Relaxed structures: AlB5N6

Hydrostatic pressure was applied to AlB5N6. The atoms and the lattice relaxed at each pressure.

AlB5N6 (Cm), at 4 GPa, relaxed in LDA (VASP):
{"group": "Cm", "cell": {"a": 13.759, "b": 2.605, "c": 4.285, "beta": 90.23}, "sites": [["Al", "2a", 0.3881, 0.5, 0.9959], ["B", "2a", 0.0608, 0.5, 0.9956], ["B", "2a", 0.1113, 0, 0.4983], ["B", "2a", 0.2157, 0, 0.9948], ["B", "2a", 0.2728, 0.5, 0.5033], ["B", "2a", 0.4488, 0, 0.5106], ["N", "2a", 0.0571, 0.5, 0.3696], ["N", "2a", 0.1123, 0, 0.8722], ["N", "2a", 0.2205, 0, 0.3694], ["N", "2a", 0.2635, 0.5, 0.8644], ["N", "2a", 0.3875, 0.5, 0.4183], ["N", "2a", 0.4616, 0, 0.8578]]}

AlB5N6 (Cm), at 8 GPa, relaxed in LDA (VASP):
{"group": "Cm", "cell": {"a": 13.712, "b": 2.595, "c": 4.269, "beta": 90.22}, "sites": [["Al", "2a", 0.112, 0, 0.0043], ["B", "2a", 0.0512, 0.5, 0.4897], ["B", "2a", 0.2271, 0, 0.4969], ["B", "2a", 0.2842, 0.5, 0.005], ["B", "2a", 0.3887, 0.5, 0.5016], ["B", "2a", 0.4392, 0, 0.0042], ["N", "2a", 0.0384, 0.5, 0.1422], ["N", "2a", 0.1125, 0, 0.5816], ["N", "2a", 0.2366, 0, 0.1356], ["N", "2a", 0.2795, 0.5, 0.6306], ["N", "2a", 0.3877, 0.5, 0.1278], ["N", "2a", 0.4429, 0, 0.6304]]}

AlB5N6 (Cm), at 16 GPa, relaxed in LDA (VASP):
{"group": "Cm", "cell": {"a": 13.624, "b": 2.577, "c": 4.24, "beta": 90.2}, "sites": [["Al", "2a", 0.1121, 0, 0.0045], ["B", "2a", 0.0512, 0.5, 0.4902], ["B", "2a", 0.2271, 0, 0.4971], ["B", "2a", 0.2842, 0.5, 0.0046], ["B", "2a", 0.3887, 0.5, 0.5013], ["B", "2a", 0.439, 0, 0.0038], ["N", "2a", 0.0382, 0.5, 0.1422], ["N", "2a", 0.1126, 0, 0.5815], ["N", "2a", 0.2367, 0, 0.1357], ["N", "2a", 0.2795, 0.5, 0.6307], ["N", "2a", 0.3876, 0.5, 0.1278], ["N", "2a", 0.4429, 0, 0.6305]]}
